Relaxed structures: TiO2

The outermost plane of O on both faces of a (100) film of TiO2 was replaced by S or Se. The film has 18 atoms in its cell. They relaxed, at the in-plane lattice that an earlier step gave it.

A (100) film of TiO2, about 14 Å thick, relaxed in PBE (Quantum ESPRESSO):
18
Lattice="4.6467 0 0 0 2.9676 0 0 0 26.4287" pbc="T T F"
O 3.999 0 6.427
Ti 4.474 1.484 7.42
O 1.034 0 8.226
O 3.266 1.484 8.802
Ti 2.188 0 9.676
O 1.411 1.484 10.589
O 3.745 0 11.152
Ti 4.525 1.484 12.072
O 0.914 0 12.954
O 3.237 1.484 13.475
Ti 2.202 0 14.356
O 1.421 1.484 15.277
O 3.734 0 15.84
Ti 4.512 1.484 16.753
O 0.943 0 17.627
O 3.358 1.484 18.202
Ti 2.151 0 19.009
O 1.675 1.484 20.002

A (100) film of TiO2, about 14 Å thick, with S for the outermost O, relaxed in PBE (Quantum ESPRESSO):
18
Lattice="4.6467 0 0 0 2.9676 0 0 0 26.5896" pbc="T T F"
S 3.871 0 5.952
Ti 4.58 1.484 7.578
O 1.017 0 8.306
O 3.255 1.484 8.904
Ti 2.242 0 9.783
O 1.391 1.484 10.672
O 3.726 0 11.24
Ti 4.562 1.484 12.148
O 0.914 0 13.028
O 3.237 1.484 13.562
Ti 2.238 0 14.441
O 1.402 1.484 15.35
O 3.715 0 15.917
Ti 4.565 1.484 16.807
O 0.932 0 17.685
O 3.34 1.484 18.284
Ti 2.256 0 19.011
S 1.547 1.484 20.638

A (100) film of TiO2, about 14 Å thick, with Se for the outermost O, relaxed in PBE (Quantum ESPRESSO):
18
Lattice="4.6467 0 0 0 2.9676 0 0 0 26.5896" pbc="T T F"
Se 3.787 0 5.751
Ti 4.617 1.484 7.604
O 0.998 0 8.294
O 3.256 1.484 8.869
Ti 2.294 0 9.832
O 1.383 1.484 10.658
O 3.705 0 11.221
Ti 4.597 1.484 12.153
O 0.919 0 13.022
O 3.242 1.484 13.568
Ti 2.273 0 14.437
O 1.382 1.484 15.368
O 3.706 0 15.931
Ti 4.618 1.484 16.758
O 0.933 0 17.721
O 3.321 1.484 18.296
Ti 2.294 0 18.985
Se 1.464 1.484 20.839
